Relaxed structures: Sr4Bi2O

In Sr4Bi2O, every O atom was replaced by S or Se. Each began in the structure of Sr4Bi2O, and the atoms and the lattice relaxed within its symmetry.

Sr4Bi2O (I4mm), relaxed in PBEsol:
{"group": "I4mm", "cell": {"a": 4.962, "c": 17.525}, "sites": [["Bi", "2a", 0, 0, 0.1971], ["Bi", "2a", 0, 0, 0.4741], ["O", "2a", 0, 0, 0.8494], ["Sr", "2a", 0, 0, 0.662], ["Sr", "2a", 0, 0, 0.9984], ["Sr", "4b", 0, 0.5, 0.3371]]}

Sr4Bi2O (I4mm), relaxed in r2SCAN0:
{"group": "I4mm", "cell": {"a": 4.996, "c": 17.643}, "sites": [["Bi", "2a", 0, 0, 0.1975], ["Bi", "2a", 0, 0, 0.4741], ["O", "2a", 0, 0, 0.8476], ["Sr", "2a", 0, 0, 0.6627], ["Sr", "2a", 0, 0, 0.9989], ["Sr", "4b", 0, 0.5, 0.3372]]}

Sr4Bi2O (I4mm), relaxed in HSE06:
{"group": "I4mm", "cell": {"a": 5.005, "c": 17.743}, "sites": [["Bi", "2a", 0, 0, 0.1974], ["Bi", "2a", 0, 0, 0.474], ["O", "2a", 0, 0, 0.8495], ["Sr", "2a", 0, 0, 0.6613], ["Sr", "2a", 0, 0, 0.9984], ["Sr", "4b", 0, 0.5, 0.3374]]}

Sr4Bi2S (I4/mmm), unstable to distortion according to a learned potential, relaxed in r2SCAN:
{"group": "I4/mmm", "cell": {"a": 5.506, "c": 17.552}, "sites": [["Bi", "4e", 0, 0, 0.1341], ["S", "2b", 0, 0, 0.5], ["Sr", "4c", 0, 0.5, 0], ["Sr", "4e", 0, 0, 0.3242]]}

Sr4Bi2S (I4/mmm), unstable to distortion according to a learned potential, relaxed in r2SCAN0:
{"group": "I4/mmm", "cell": {"a": 5.491, "c": 17.516}, "sites": [["Bi", "4e", 0, 0, 0.134], ["S", "2b", 0, 0, 0.5], ["Sr", "4c", 0, 0.5, 0], ["Sr", "4e", 0, 0, 0.3241]]}

Sr4Bi2Se (I4/mmm), unstable to distortion according to a learned potential, relaxed in r2SCAN:
{"group": "I4/mmm", "cell": {"a": 5.651, "c": 17.598}, "sites": [["Bi", "4e", 0, 0, 0.1323], ["Se", "2b", 0, 0, 0.5], ["Sr", "4c", 0, 0.5, 0], ["Sr", "4e", 0, 0, 0.3207]]}

Sr4Bi2Se (I4/mmm), unstable to distortion according to a learned potential, relaxed in r2SCAN0:
{"group": "I4/mmm", "cell": {"a": 5.636, "c": 17.561}, "sites": [["Bi", "4e", 0, 0, 0.1322], ["Se", "2b", 0, 0, 0.5], ["Sr", "4c", 0, 0.5, 0], ["Sr", "4e", 0, 0, 0.3206]]}

Sr4Bi2Se (I4/mmm), unstable to distortion according to a learned potential, relaxed in HSE06:
{"group": "I4/mmm", "cell": {"a": 5.647, "c": 17.579}, "sites": [["Bi", "4e", 0, 0, 0.1321], ["Se", "2b", 0, 0, 0.5], ["Sr", "4c", 0, 0.5, 0], ["Sr", "4e", 0, 0, 0.3206]]}
